Orthorhombic TiNiB from first principles

TiNiB was modelled from TaNiB (Cmcm) by replacing Ta by Ti.

How was it computed?
The geometry is from r2SCAN (500 eV cutoff) under symmetry constraints. Values from PBEsol follow a separate relaxation.

Computing times, on virtual CPUs of a shared AMD EPYC server
Method | k-points | One run
r2SCAN | 13×12×12 | 83 s on 1 CPU
PBEsol | 13×12×12 | 57 s on 1 CPU
r2SCAN+rVV10 | 13×12×12 | 44 s on 1 CPU
HSE06 | 11×10×10 | 43 s on 8 CPUs
One run is the wall time to compute the 6-atom cell from scratch, at fixed geometry with those k-points, plus any analysis of its bands, orbitals and charges, which differs between methods.

The properties listed below are for a state with no moment on Ni. The plasma energy is the unscreened one, from the bands' slopes on the Fermi surface, which was sampled on a fine grid of its own, and not on the k-mesh. It is not the plasmon's energy, which is shifted by transitions between bands. Among metals that have been measured, Drude fits to optical data mostly come within 10% of such values for simple and noble metals. They are up to about 40% lower for transition metals and their compounds, and lower still for strongly correlated ones. The mean over directions is a root mean square. The resistivity is only the part that phonons cause in a perfect, ordered crystal, by the Boltzmann equation with harmonic phonons and no thermal expansion. In tests, half of 74 compounds measured 1.1 to 2 times r2SCAN's value, or 1.2 to 2.1 times PBEsol's, in part from their defects. A quarter measured more, carbides often several times as much, and a few about a third less than was computed. The mean over directions is the inverse of the mean conductivity, and is near a polycrystal's value.

What does the calculation predict?
Property | r2SCAN | PBEsol
Formation energy (eV/atom) | −0.716 | −0.737
Volume per atom (Å³) | 10.39 | 10.24
Resistivity from phonons at 300 K (mean over directions), in μΩ cm | 17.3 | 16.1
Drude plasma energy (mean over directions), in eV | 4.33 | 4.34

It has no band gap in r2SCAN, and the states at the Fermi level are mainly Ni d and Ti d. It has none in HSE06 either.

What is known of its stability?
At 0 K, r2SCAN finds no imaginary vibration in a supercell of 384 atoms.

Where are the atoms?
The crystal is orthorhombic, Cmcm (No. 63), with a = 3.157 Å, b = 13.117 Å, c = 3.011 Å. Its sites are B 4c (0, 0.5344, 1/4); Ni 4c (0, 0.7008, 1/4); Ti 4c (0, 0.0999, 3/4).